Relaxed structures: La3In4Ge

Biaxial strain was applied to La3In4Ge in the (110) plane. Positive strain is tensile. Indices refer to the conventional cell of the ordered crystal (I4/mcm). The atoms and the rest of the lattice relaxed, so that the only stress is the imposed one.

La3In4Ge (I4/mcm), relaxed in PBEsol (VASP):
{"group": "I4/mcm", "cell": {"a": 8.541, "c": 11.996}, "sites": [["Ge", "4c", 0, 0, 0], ["In", "16l", 0.1432, 0.3568, 0.3171], ["La", "4a", 0, 0, 0.25], ["La", "8h", 0.1637, 0.3363, 0]]}

La3In4Ge (I4/mcm), -0.75% biaxial strain in the (110) plane, relaxed in PBEsol (VASP):
{"group": "Fmmm", "cell": {"a": 11.905, "b": 11.988, "c": 12.21}, "sites": [["Ge", "8c", 0, 0.25, 0.25], ["In", "16n", 0.1792, 0, 0.3546], ["In", "16o", 0.1869, 0.1413, 0], ["La", "8f", 0.25, 0.25, 0.25], ["La", "8h", 0, 0.1674, 0.5], ["La", "8i", 0, 0, 0.1595]]}

La3In4Ge (I4/mcm), +0.75% biaxial strain in the (110) plane, relaxed in PBEsol (VASP):
{"group": "Fmmm", "cell": {"a": 11.954, "b": 12.085, "c": 12.169}, "sites": [["Ge", "8d", 0.25, 0, 0.25], ["In", "16m", 0, 0.179, 0.145], ["In", "16o", 0.1412, 0.1866, 0.5], ["La", "8f", 0.25, 0.25, 0.25], ["La", "8g", 0.1682, 0, 0], ["La", "8i", 0, 0, 0.3401]]}

La3In4Ge (I4/mcm), +1.5% biaxial strain in the (110) plane, relaxed in PBEsol (VASP):
{"group": "Fmmm", "cell": {"a": 11.84, "b": 12.175, "c": 12.26}, "sites": [["Ge", "8d", 0.25, 0, 0.25], ["In", "16m", 0, 0.1759, 0.3536], ["In", "16o", 0.1395, 0.1895, 0], ["La", "8f", 0.25, 0.25, 0.25], ["La", "8g", 0.1716, 0, 0.5], ["La", "8i", 0, 0, 0.1573]]}

La3In4Ge (I4/mcm), +1.5% biaxial strain in the (110) plane, other dimensions held, relaxed in PBEsol (VASP):
{"group": "Fmmm", "cell": {"a": 12.079, "b": 12.175, "c": 12.26}, "sites": [["Ge", "8d", 0.25, 0, 0.25], ["In", "16m", 0, 0.1801, 0.3556], ["In", "16o", 0.1412, 0.1863, 0], ["La", "8f", 0.25, 0.25, 0.25], ["La", "8g", 0.1683, 0, 0.5], ["La", "8i", 0, 0, 0.1613]]}
